Relaxed structures: Ga2Se2Te

Biaxial strain was applied to Ga2Se2Te in the (100) plane. Positive strain is tensile. The atoms and the rest of the lattice relaxed, so that the only stress is the imposed one.

Ga2Se2Te (I41md), relaxed in BLYP (VASP):
{"group": "I4_1md", "cell": {"a": 7.644, "c": 11.404}, "sites": [["Ga", "8b", 0, 0.2252, 0.7504], ["Se", "8b", 0, 0.2567, 0.9695], ["Te", "4a", 0, 0, 0.3608]]}

Ga2Se2Te (I41md), relaxed in MS1 (VASP):
{"group": "I4_1md", "cell": {"a": 7.387, "c": 10.902}, "sites": [["Ga", "8b", 0, 0.2209, 0.7496], ["Se", "8b", 0, 0.2516, 0.9724], ["Te", "4a", 0, 0, 0.3565]]}

Ga2Se2Te (I41md), +1.5% biaxial strain in the (100) plane, relaxed in r2SCAN (our DFT code):
{"group": "Imm2", "cell": {"a": 7.3, "b": 7.453, "c": 10.987}, "sites": [["Ga", "4c", 0.2251, 0, 0.0001], ["Ga", "4d", 0, 0.2755, 0.7508], ["Se", "4c", 0.2476, 0.5, 0.7211], ["Se", "4d", 0, 0.2459, 0.9717], ["Te", "2a", 0, 0, 0.6089], ["Te", "2b", 0, 0.5, 0.3547]]}

Ga2Se2Te (I41md), +1.5% biaxial strain in the (100) plane, relaxed in PBEsol (our DFT code):
{"group": "Imm2", "cell": {"a": 7.219, "b": 7.371, "c": 10.861}, "sites": [["Ga", "4c", 0.2255, 0, 0.9998], ["Ga", "4d", 0, 0.2752, 0.7508], ["Se", "4c", 0.2483, 0, 0.2231], ["Se", "4d", 0, 0.2499, 0.9739], ["Te", "2a", 0, 0, 0.6052], ["Te", "2b", 0, 0.5, 0.3503]]}

Ga2Se2Te (I41md), +1.5% biaxial strain in the (100) plane, relaxed in BLYP (VASP):
{"group": "Imm2", "cell": {"a": 7.606, "b": 7.759, "c": 11.573}, "sites": [["Ga", "4c", 0.2253, 0, 0.0003], ["Ga", "4d", 0, 0.2751, 0.7509], ["Se", "4c", 0.2432, 0.5, 0.7174], ["Se", "4d", 0, 0.2412, 0.9679], ["Te", "2a", 0, 0, 0.6157], ["Te", "2b", 0, 0.5, 0.3621]]}

Ga2Se2Te (I41md), +1.5% biaxial strain in the (100) plane, relaxed in MS1 (VASP):
{"group": "Imm2", "cell": {"a": 7.324, "b": 7.499, "c": 11.063}, "sites": [["Ga", "4c", 0.2263, 0, 0.997], ["Ga", "4d", 0, 0.2778, 0.7527], ["Se", "4c", 0.2469, 0.5, 0.7192], ["Se", "4d", 0, 0.2447, 0.9728], ["Te", "2a", 0, 0, 0.6146], ["Te", "2b", 0, 0.5, 0.3527]]}

Ga2Se2Te (I41md), +1.5% biaxial strain in the (100) plane, relaxed in LDA (CP2K):
{"group": "Imm2", "cell": {"a": 7.154, "b": 7.31, "c": 10.724}, "sites": [["Ga", "4c", 0.2259, 0, 0.9997], ["Ga", "4d", 0, 0.275, 0.7508], ["Se", "4c", 0.2474, 0, 0.2245], ["Se", "4d", 0, 0.2508, 0.9753], ["Te", "2a", 0, 0, 0.6026], ["Te", "2b", 0, 0.5, 0.3474]]}

Ga2Se2Te (I41md), +3% biaxial strain in the (100) plane, relaxed in r2SCAN (our DFT code):
{"group": "Imm2", "cell": {"a": 7.264, "b": 7.563, "c": 11.149}, "sites": [["Ga", "4c", 0.2252, 0, 0], ["Ga", "4d", 0, 0.2758, 0.7514], ["Se", "4c", 0.2472, 0.5, 0.7189], ["Se", "4d", 0, 0.2438, 0.97], ["Te", "2a", 0, 0, 0.6141], ["Te", "2b", 0, 0.5, 0.356]]}

Ga2Se2Te (I41md), +3% biaxial strain in the (100) plane, relaxed in PBEsol (our DFT code):
{"group": "Imm2", "cell": {"a": 7.178, "b": 7.48, "c": 11.022}, "sites": [["Ga", "4c", 0.2258, 0, 0.9996], ["Ga", "4d", 0, 0.2757, 0.7517], ["Se", "4c", 0.2487, 0, 0.2206], ["Se", "4d", 0, 0.2479, 0.9724], ["Te", "2a", 0, 0, 0.6111], ["Te", "2b", 0, 0.5, 0.3512]]}

Ga2Se2Te (I41md), +3% biaxial strain in the (100) plane, relaxed in BLYP (VASP):
{"group": "Imm2", "cell": {"a": 7.572, "b": 7.874, "c": 11.745}, "sites": [["Ga", "4c", 0.2253, 0, 0.0003], ["Ga", "4d", 0, 0.2754, 0.7513], ["Se", "4c", 0.2431, 0.5, 0.7154], ["Se", "4d", 0, 0.2391, 0.9664], ["Te", "2a", 0, 0, 0.6204], ["Te", "2b", 0, 0.5, 0.3636]]}

Ga2Se2Te (I41md), +3% biaxial strain in the (100) plane, relaxed in MS1 (VASP):
{"group": "Imm2", "cell": {"a": 7.331, "b": 7.61, "c": 11.227}, "sites": [["Ga", "4c", 0.2261, 0, 0.001], ["Ga", "4d", 0, 0.2723, 0.7514], ["Se", "4c", 0.2437, 0.5, 0.7185], ["Se", "4d", 0, 0.2409, 0.969], ["Te", "2a", 0, 0, 0.6131], ["Te", "2b", 0, 0.5, 0.3579]]}

Ga2Se2Te (I41md), +3% biaxial strain in the (100) plane, relaxed in LDA (CP2K):
{"group": "Imm2", "cell": {"a": 7.111, "b": 7.418, "c": 10.883}, "sites": [["Ga", "4c", 0.2262, 0, 0.9996], ["Ga", "4d", 0, 0.2755, 0.7517], ["Se", "4c", 0.2476, 0, 0.222], ["Se", "4d", 0, 0.2488, 0.9737], ["Te", "2a", 0, 0, 0.6084], ["Te", "2b", 0, 0.5, 0.3483]]}

Ga2Se2Te (I41md), +4.5% biaxial strain in the (100) plane, relaxed in r2SCAN (our DFT code):
{"group": "Imm2", "cell": {"a": 7.232, "b": 7.673, "c": 11.311}, "sites": [["Ga", "4c", 0.2253, 0, 0], ["Ga", "4d", 0, 0.276, 0.7519], ["Se", "4c", 0.2469, 0.5, 0.7168], ["Se", "4d", 0, 0.2417, 0.9685], ["Te", "2a", 0, 0, 0.619], ["Te", "2b", 0, 0.5, 0.3574]]}

Ga2Se2Te (I41md), +4.5% biaxial strain in the (100) plane, relaxed in PBEsol (our DFT code):
{"group": "Imm2", "cell": {"a": 7.143, "b": 7.589, "c": 11.182}, "sites": [["Ga", "4c", 0.2261, 0, 0.9994], ["Ga", "4d", 0, 0.2761, 0.7524], ["Se", "4c", 0.2491, 0, 0.2183], ["Se", "4d", 0, 0.2457, 0.9709], ["Te", "2a", 0, 0, 0.6167], ["Te", "2b", 0, 0.5, 0.3523]]}

Ga2Se2Te (I41md), +4.5% biaxial strain in the (100) plane, relaxed in BLYP (VASP):
{"group": "Imm2", "cell": {"a": 7.543, "b": 7.988, "c": 11.916}, "sites": [["Ga", "4c", 0.2253, 0, 0.0002], ["Ga", "4d", 0, 0.2757, 0.7517], ["Se", "4c", 0.243, 0.5, 0.7135], ["Se", "4d", 0, 0.2369, 0.965], ["Te", "2a", 0, 0, 0.6248], ["Te", "2b", 0, 0.5, 0.3652]]}

Ga2Se2Te (I41md), +4.5% biaxial strain in the (100) plane, relaxed in MS1 (VASP):
{"group": "Imm2", "cell": {"a": 7.268, "b": 7.72, "c": 11.39}, "sites": [["Ga", "4c", 0.2272, 0, 0.9981], ["Ga", "4d", 0, 0.2756, 0.7544], ["Se", "4c", 0.2444, 0.5, 0.7149], ["Se", "4d", 0, 0.2398, 0.9692], ["Te", "2a", 0, 0, 0.6224], ["Te", "2b", 0, 0.5, 0.3553]]}

Ga2Se2Te (I41md), +4.5% biaxial strain in the (100) plane, relaxed in LDA (CP2K):
{"group": "Imm2", "cell": {"a": 7.072, "b": 7.526, "c": 11.041}, "sites": [["Ga", "4c", 0.2265, 0, 0.9994], ["Ga", "4d", 0, 0.2759, 0.7525], ["Se", "4c", 0.2479, 0, 0.2197], ["Se", "4d", 0, 0.2467, 0.9722], ["Te", "2a", 0, 0, 0.614], ["Te", "2b", 0, 0.5, 0.3494]]}

Ga2Se2Te (I41md), +4.5% biaxial strain in the (100) plane, other dimensions held, relaxed in r2SCAN (our DFT code):
{"group": "Imm2", "cell": {"a": 7.343, "b": 7.673, "c": 11.311}, "sites": [["Ga", "4c", 0.2248, 0, 0], ["Ga", "4d", 0, 0.2761, 0.7513], ["Se", "4c", 0.2443, 0.5, 0.7169], ["Se", "4d", 0, 0.2402, 0.9681], ["Te", "2a", 0, 0, 0.6183], ["Te", "2b", 0, 0.5, 0.3599]]}

Ga2Se2Te (I41md), +4.5% biaxial strain in the (100) plane, other dimensions held, relaxed in PBEsol (our DFT code):
{"group": "Imm2", "cell": {"a": 7.262, "b": 7.589, "c": 11.182}, "sites": [["Ga", "4c", 0.2254, 0, 0.9995], ["Ga", "4d", 0, 0.2761, 0.7516], ["Se", "4c", 0.248, 0.5, 0.7185], ["Se", "4d", 0, 0.244, 0.9703], ["Te", "2a", 0, 0, 0.6156], ["Te", "2b", 0, 0.5, 0.3554]]}

Ga2Se2Te (I41md), +4.5% biaxial strain in the (100) plane, other dimensions held, relaxed in BLYP (VASP):
{"group": "Imm2", "cell": {"a": 7.644, "b": 7.988, "c": 11.916}, "sites": [["Ga", "4c", 0.225, 0, 0.0002], ["Ga", "4d", 0, 0.2757, 0.7512], ["Se", "4c", 0.2406, 0.5, 0.7137], ["Se", "4d", 0, 0.2357, 0.9647], ["Te", "2a", 0, 0, 0.6242], ["Te", "2b", 0, 0.5, 0.3671]]}

Ga2Se2Te (I41md), +4.5% biaxial strain in the (100) plane, other dimensions held, relaxed in MS1 (VASP):
{"group": "Imm2", "cell": {"a": 7.388, "b": 7.72, "c": 11.39}, "sites": [["Ga", "4c", 0.2262, 0, 0], ["Ga", "4d", 0, 0.2747, 0.7509], ["Se", "4c", 0.2418, 0.5, 0.7167], ["Se", "4d", 0, 0.2378, 0.9676], ["Te", "2a", 0, 0, 0.6192], ["Te", "2b", 0, 0.5, 0.3611]]}

Ga2Se2Te (I41md), +4.5% biaxial strain in the (100) plane, other dimensions held, relaxed in LDA (CP2K):
{"group": "Imm2", "cell": {"a": 7.202, "b": 7.526, "c": 11.041}, "sites": [["Ga", "4c", 0.2257, 0, 0.9995], ["Ga", "4d", 0, 0.2759, 0.7516], ["Se", "4c", 0.249, 0.5, 0.7199], ["Se", "4d", 0, 0.2449, 0.9716], ["Te", "2a", 0, 0, 0.6129], ["Te", "2b", 0, 0.5, 0.3527]]}
